Computed properties of Cr2MoZn12 (I4/m)

This crystal was built from CrAu4 (I4/m) by replacing 33.3% of the Cr by Mo in an ordered pattern, then replacing Au by Zn.

The geometry is from PBEsol (VASP, 500 eV cutoff) under symmetry constraints. Single-point runs followed with MVS (VASP). Values from the machine-learned potential PET-OMat-S follow a separate relaxation.

Computing times, on virtual CPUs of a shared Intel Xeon server
Method | k-points | One run
PBEsol (VASP) | 5×5×5 | not given
MVS (VASP) | 5×5×5 | not given
PET-OMat-S | n/a | under 1 s on 1 CPU
PBEsol+DMFT (w2dynamics) | 6×6×6 | 17 min on 8 CPUs
One run is the wall time to compute the 15-atom cell from scratch, at fixed geometry with those k-points, plus any analysis of its bands, orbitals and charges, which differs between methods. DMFT's k-points and times are for primitive cells, which can have fewer atoms, and one run covers its bands and all the iterations of its loop.

MVS is the meta-GGA “made very simple”, a forerunner of SCAN. The density of states is a broadened average over interpolated bands, and can be 20% or more from the value at the Fermi level itself. The spins were started parallel, and another order may lie lower.

Tetragonal, I4/m (No. 87), with a = 6.006 Å, c = 11.669 Å
Mo 2a (0, 0, 0)
Cr 4e (0, 0, 0.3300)
Zn 8h (0.203, 0.411, 0), 16i (0.298, 0.094, 0.1673)

At 0 K, PET-OMat-S finds almost no stiffness against one strain. In PBEsol it is unstable against its elements.

Property | Method and value
Formation energy (eV/atom) | PBEsol gives 0.162, PET-OMat-S gives 0.122
Spin moment per atom (μB) | PBEsol gives 0.49, MVS gives 0.56
Volume per atom (Å³) | PBEsol gives 14.03, PET-OMat-S gives 14.91
Density of states within 0.4 eV of E_F (states/eV per atom) | PBEsol gives 0.50, MVS gives 0.39

It has no band gap in PBEsol, and the states at the Fermi level are mainly Mo d, Cr d and Zn p. Dynamical mean-field theory (PBEsol+DMFT in w2dynamics; U = 4.5 eV and J = 0.7 eV on Cr d; U = 3.2 eV and J = 0.53 eV on Mo d) describes the paramagnet at 600 K. Such results depend on U and J. The paramagnet is a bad metal, in which d electrons of Cr scatter too strongly to form quasiparticles, so it has no mass enhancement. It has unscreened d moments of up to 3.5 μB.